Cd3NiO4 (I4mm)

Cd3NiO4 was modelled from SnO (P4/nmm) by replacing 25% of the Sn by Pb in an ordered pattern, then replacing Sn by Cd, then replacing Pb by Ni.

Method
Structure relaxed by rVV10 in our DFT code. Also run on that structure: r2SCAN+rVV10 (our DFT code) and LDA (VASP).

Computing times, on virtual CPUs of a shared Intel Xeon (Granite Rapids) server
Method | k-points | One run
rVV10 (our DFT code) | 9×9×9 | 3 min on 1 CPU
r2SCAN+rVV10 (our DFT code) | 9×9×9 | 2.4 min on 1 CPU
One run is the wall time to compute the 8-atom cell from scratch, at fixed geometry with those k-points, plus any analysis of its bands, orbitals and charges, which differs between methods.

A machine-learned potential finds that this structure, once disturbed, distorts and gains at least 221 meV per atom. The density of states is a broadened average over interpolated bands, and can be 20% or more from the value at the Fermi level itself. The orbitals' densities at the program's own Fermi level add up to more than the rVV10 density of states. Two such values in three are over 10% too low, and some by half. The properties listed below are for a state with no moment on Ni. The geometry comes from the rVV10 functional, which tends to make lattice constants too large, by up to about 3%.

Structure
The crystal is tetragonal (I4mm). Its primitive cell in POSCAR format:
Cd3NiO4
1.0
-4.0381 4.0381 0
-4.0381 -4.0381 0
4.0381 0 3.1689
O Ni Cd
4 1 3
Direct
0.0568 0.5568 0.0775
0.5207 0.0207 0.0775
0.0568 0.0207 0.0775
0.5207 0.5568 0.0775
0.3091 0.8091 0.1181
0.8815 0.3815 0.2631
0.0772 0.0772 0.6543
0.5772 0.5772 0.6543

Properties
Property | rVV10 | r2SCAN+rVV10 | LDA
Band gap (eV) | 0.00 | 0.20 | 0.00
Formation energy (eV/atom) | −0.935 | n/a | n/a
Volume per atom (Å³) | 12.92 | n/a | n/a
Density of states at E_F (states/eV per atom) | 0.11 | n/a | 0.17

It has no band gap in rVV10, and the states at the Fermi level are mainly Ni d and O p.